Crystal record: Ta4Nb4Ru (I4/mmm)

Ta4Nb4Ru was derived from Ta8Ru (I4/mmm) by replacing 50% of the Ta by Nb in an ordered pattern.

r2SCAN: meta-GGA DFT (VASP), gave the structure
PBEsol: plane-wave DFT (VASP), relaxed for itself
PET-OMat-S: machine-learned potential, relaxed for itself

Computing times, on virtual CPUs of a shared Intel Xeon server
Method | k-points | One run
r2SCAN (VASP) | 10×10×10 | not given
r2SCAN (GPAW) | 10×10×10 | 13 min on 8 CPUs
PBEsol (VASP) | 10×10×10 | not given
PET-OMat-S | n/a | under 1 s on 1 CPU
One run is the wall time to compute the 9-atom cell from scratch, at fixed geometry with those k-points, plus any analysis of its bands, orbitals and charges, which differs between methods.

The density of states is a broadened average over interpolated bands, and can be 20% or more from the value at the Fermi level itself.

The crystal is tetragonal, I4/mmm (No. 139), with a = 9.795 Å, c = 3.278 Å. Its sites are Ru 2a (0, 0, 0); Nb 8h (0.337, 0.337, 0); Ta 8i (0, 0.332, 0).

At 0 K, PET-OMat-S finds no imaginary vibration in a supercell of 36 atoms. Its r2SCAN energy of mixing from Ta8Ru and Nb8Ru in the I4/mmm structure is +27 meV/atom.

Method | Formation energy (eV/atom) | Volume per atom (Å³) | Bulk modulus (GPa) | Density of states within 0.4 eV of E_F (states/eV per atom)
r2SCAN | −0.111 | 17.47 | n/a | 0.99
PBEsol | −0.096 | 17.04 | n/a | 1.00
PET-OMat-S | −0.096 | 17.74 | 194 | n/a

It has no band gap in r2SCAN, and the states at the Fermi level are mainly Ta d and Nb d.